Relaxed structures: In2Te3

In In2Te3, every In atom was replaced by Al or Ga. Each began in the structure of In2Te3, and the atoms and the lattice relaxed within its symmetry.

Al2Te3 (R-3m), unstable to distortion according to a learned potential, relaxed in r2SCAN+rVV10 (our DFT code):
{"group": "R-3m", "cell": {"a": 4.005, "c": 29.526}, "sites": [["Al", "6c", 0, 0, 0.3973], ["Te", "3a", 0, 0, 0], ["Te", "6c", 0, 0, 0.223]]}

Al2Te3 (R-3m), unstable to distortion according to a learned potential, relaxed in rVV10 (our DFT code):
{"group": "R-3m", "cell": {"a": 4.083, "c": 29.31}, "sites": [["Al", "6c", 0, 0, 0.3987], ["Te", "3a", 0, 0, 0], ["Te", "6c", 0, 0, 0.2208]]}

Al2Te3 (R-3m), unstable to distortion according to a learned potential, relaxed in LDA (CP2K):
{"group": "R-3m", "cell": {"a": 3.98, "c": 28.488}, "sites": [["Al", "6c", 0, 0, 0.3983], ["Te", "3a", 0, 0, 0], ["Te", "6c", 0, 0, 0.2203]]}

Ga2Te3 (R-3m), relaxed in r2SCAN+rVV10 (our DFT code):
{"group": "R-3m", "cell": {"a": 4.052, "c": 28.027}, "sites": [["Ga", "6c", 0, 0, 0.3991], ["Te", "3a", 0, 0, 0], ["Te", "6c", 0, 0, 0.2179]]}

Ga2Te3 (R-3m), relaxed in rVV10 (our DFT code):
{"group": "R-3m", "cell": {"a": 4.184, "c": 27.791}, "sites": [["Ga", "6c", 0, 0, 0.4003], ["Te", "3a", 0, 0, 0], ["Te", "6c", 0, 0, 0.2146]]}

Ga2Te3 (R-3m), relaxed in LDA (CP2K):
{"group": "R-3m", "cell": {"a": 4.047, "c": 26.933}, "sites": [["Ga", "6c", 0, 0, 0.3995], ["Te", "3a", 0, 0, 0], ["Te", "6c", 0, 0, 0.2147]]}

Ga2Te3 (R-3m), held on the lattice of In2Te3, relaxed in r2SCAN+rVV10 (our DFT code):
{"group": "R-3m", "cell": {"a": 4.268, "c": 29.346}, "sites": [["Ga", "6c", 0, 0, 0.3974], ["Te", "3a", 0, 0, 0], ["Te", "6c", 0, 0, 0.2244]]}

Ga2Te3 (R-3m), held on the lattice of In2Te3, relaxed in rVV10 (our DFT code):
{"group": "R-3m", "cell": {"a": 4.389, "c": 28.959}, "sites": [["Ga", "6c", 0, 0, 0.4001], ["Te", "3a", 0, 0, 0], ["Te", "6c", 0, 0, 0.2186]]}

Ga2Te3 (R-3m), held on the lattice of In2Te3, relaxed in LDA (CP2K):
{"group": "R-3m", "cell": {"a": 4.254, "c": 28.079}, "sites": [["Ga", "6c", 0, 0, 0.3989], ["Te", "3a", 0, 0, 0], ["Te", "6c", 0, 0, 0.2198]]}
